Relaxed structures: CdZn5O6

The amount of P in CdZn5O6 was varied, by putting it in place of one O atom (site 4 of 6) in cells of 48 and 12 atoms. In each cell the atoms and the lattice relaxed.

P substituting for O (site 4 of 6) in CdZn5O6 (P3m1), 4.17% P, relaxed in PBE:
{"group": "P3m1", "cell": {"a": 6.682, "c": 16.528}, "sites": [["Cd", "1c", "2/3", "1/3", 0.1728], ["Cd", "3d", 0.1688, 0.3376, 0.1644], ["O", "1a", 0, 0, 0.1075], ["O", "1a", 0, 0, 0.7895], ["O", "1c", "2/3", "1/3", 0.3095], ["O", "1c", "2/3", "1/3", 0.6296], ["O", "1c", "2/3", "1/3", 0.9502], ["O", "3d", 0.002, 0.501, 0.4685], ["O", "3d", 0.1666, 0.3332, 0.9502], ["O", "3d", 0.1704, 0.3407, 0.6354], ["O", "3d", 0.1714, 0.3428, 0.2991], ["O", "3d", 0.5006, 0.0011, 0.7928], ["O", "3d", 0.5038, 0.0077, 0.1068], ["P", "1a", 0, 0, 0.4628], ["Zn", "1a", 0, 0, 0.3268], ["Zn", "1a", 0, 0, 0.6677], ["Zn", "1a", 0, 0, 0.9882], ["Zn", "1c", "2/3", "1/3", 0.5067], ["Zn", "1c", "2/3", "1/3", 0.8306], ["Zn", "3d", 0.0042, 0.5021, 0.3443], ["Zn", "3d", 0.1658, 0.3317, 0.8295], ["Zn", "3d", 0.1799, 0.3598, 0.5154], ["Zn", "3d", 0.5007, 0.0015, 0.9877], ["Zn", "3d", 0.5024, 0.0049, 0.6729]]}

P substituting for O (site 4 of 6) in CdZn5O6 (P3m1), 16.7% P, spin-polarized, relaxed in PBE:
12
Lattice="3.3521 0 0 -1.676 2.903 0 0 0 17.3855" pbc="T T T"
O 1.676 0.968 1.724
Cd 0 0 2.708
O 0 0 4.944
Zn 1.676 0.968 5.589
P 1.676 0.968 7.984
Zn 0 0 9.313
O 0 0 11.266
Zn 1.676 0.968 11.919
O 1.676 0.968 13.89
Zn 0 0 14.537
O 0 0 16.513
Zn 1.676 0.968 17.149
